Crystal record: Sr3HfF10 (Pmmm)

This crystal was modelled from Pb3TiF10 (Pmmm; itself made from BaYF5 by substitution) by replacing Ti by Hf, then replacing Pb by Sn, then replacing Sn by Sr.

Method
PBE: plane-wave DFT (GPAW), gave the structure
HSE06@PBE: hybrid DFT (GPAW), at the PBE geometry
SevenNet-0: machine-learned potential, relaxed for itself

Computing times, on virtual CPUs of a shared server
Method | k-points | One run
PBE (GPAW) | 7×4×3 | 4.8 min on 2 CPUs
mBJ (VASP) | 7×4×3 | not given
HSE06@PBE (GPAW) | 4×2×2 | 3 min on 4 CPUs
SevenNet-0 | n/a | under 1 s on 1 CPU
One run is the wall time to compute the 14-atom cell from scratch, at fixed geometry with those k-points, plus any analysis of its bands, orbitals and charges, which differs between methods.

A machine-learned potential finds that this structure, once disturbed, distorts and gains at least 83 meV per atom.

Properties
Property | PBE | HSE06@PBE | SevenNet-0
Band gap (eV) | 5.08 | 7.66 | n/a
Formation energy (eV/atom) | −3.752 | n/a | −3.775
Volume per atom (Å³) | 13.93 | n/a | 13.89
Bulk modulus (GPa) | n/a | n/a | 76
Highest TO phonon at Γ (cm⁻¹) | 514 | n/a | 525

In PBE the gap is indirect; the valence edge is mainly F p; the conduction edge is mainly Hf d.

Stability
At 0 K, PBE finds no imaginary vibration at the zone centre, though SevenNet-0 finds it unstable, with imaginary vibration in a supercell of 56 atoms (down to 134i cm⁻¹).

Structure
data_Sr3HfF10
_symmetry_space_group_name_H-M 'Pmmm'
_symmetry_Int_Tables_number 47
_cell_length_a 3.823
_cell_length_b 6.698
_cell_length_c 7.616
_cell_angle_alpha 90
_cell_angle_beta 90
_cell_angle_gamma 90
loop_
_atom_site_label
_atom_site_fract_x
_atom_site_fract_y
_atom_site_fract_z
F1 0 0.1886 0.2159
F2 0.5 0.1715 0
F3 0 0.5 0
F4 0.5 0.2238 0.5
F5 0 0.5 0.5
Hf1 0 0 0
Sr1 0.5 0.5 0.2606
Sr2 0 0 0.5